Relaxed structures: Cd5ZnSe5Te

In Cd5ZnSe5Te, every Cd atom was replaced by Mg, Hg or Pb. Each began in the structure of Cd5ZnSe5Te, and the atoms and the lattice relaxed within its symmetry.

Cd5ZnSe5Te (P3), relaxed in PBEsol (Quantum ESPRESSO):
{"group": "P3", "cell": {"a": 7.44, "c": 7.026}, "sites": [["Cd", "1b", "1/3", "2/3", 0.9789], ["Cd", "1c", "2/3", "1/3", 0.0014], ["Cd", "3d", 0.3263, 0.3101, 0.5073], ["Se", "1a", 0, 0, 0.3497], ["Se", "1c", "2/3", "1/3", 0.3777], ["Se", "3d", 0.3153, 0.3104, 0.8825], ["Te", "1b", "1/3", "2/3", 0.3781], ["Zn", "1a", 0, 0, 0.9997]]}

Mg5ZnSe5Te (P3), relaxed in PBEsol (Quantum ESPRESSO):
{"group": "P3", "cell": {"a": 7.334, "c": 6.833}, "sites": [["Mg", "1b", "1/3", "2/3", 0.9701], ["Mg", "1c", "2/3", "1/3", 0.0021], ["Mg", "3d", 0.3293, 0.3094, 0.5056], ["Se", "1a", 0, 0, 0.3608], ["Se", "1c", "2/3", "1/3", 0.3786], ["Se", "3d", 0.3211, 0.3146, 0.8823], ["Te", "1b", "1/3", "2/3", 0.3782], ["Zn", "1a", 0, 0, 0.0017]]}

Hg5ZnSe5Te (P3), relaxed in PBEsol (Quantum ESPRESSO):
{"group": "P3", "cell": {"a": 7.477, "c": 7.086}, "sites": [["Hg", "1b", "1/3", "2/3", 0.9832], ["Hg", "1c", "2/3", "1/3", 0.0007], ["Hg", "3d", 0.3254, 0.3099, 0.5081], ["Se", "1a", 0, 0, 0.346], ["Se", "1c", "2/3", "1/3", 0.3775], ["Se", "3d", 0.3139, 0.3097, 0.8822], ["Te", "1b", "1/3", "2/3", 0.3794], ["Zn", "1a", 0, 0, 0.9977]]}

Pb5ZnSe5Te (P3), unstable to distortion according to a learned potential, relaxed in PBEsol (Quantum ESPRESSO):
{"group": "P3", "cell": {"a": 8.749, "c": 6.111}, "sites": [["Pb", "1b", "1/3", "2/3", 0.9333], ["Pb", "1c", "2/3", "1/3", 0.9384], ["Pb", "3d", 0.3264, 0.3128, 0.442], ["Se", "1a", 0, 0, 0.4082], ["Se", "1c", "2/3", "1/3", 0.4305], ["Se", "3d", 0.2907, 0.2876, 0.9287], ["Te", "1b", "1/3", "2/3", 0.4316], ["Zn", "1a", 0, 0, 0.0008]]}

Hg5ZnSe5Te (P3), held on the lattice of Cd5ZnSe5Te, relaxed in r2SCAN (VASP):
{"group": "P3", "cell": {"a": 7.5, "c": 7.079}, "sites": [["Hg", "1b", "1/3", "2/3", 0.9846], ["Hg", "1c", "2/3", "1/3", 0.0006], ["Hg", "3d", 0.3245, 0.31, 0.5076], ["Se", "1a", 0, 0, 0.3438], ["Se", "1c", "2/3", "1/3", 0.3784], ["Se", "3d", 0.313, 0.3087, 0.8829], ["Te", "1b", "1/3", "2/3", 0.3805], ["Zn", "1a", 0, 0, 0.9957]]}

Hg5ZnSe5Te (P3), held on the lattice of Cd5ZnSe5Te, relaxed in PBEsol (Quantum ESPRESSO):
{"group": "P3", "cell": {"a": 7.44, "c": 7.026}, "sites": [["Hg", "1b", "1/3", "2/3", 0.982], ["Hg", "1c", "2/3", "1/3", 0.9998], ["Hg", "3d", 0.3254, 0.3098, 0.508], ["Se", "1a", 0, 0, 0.3459], ["Se", "1c", "2/3", "1/3", 0.3775], ["Se", "3d", 0.3138, 0.3095, 0.8829], ["Te", "1b", "1/3", "2/3", 0.3796], ["Zn", "1a", 0, 0, 0.9976]]}
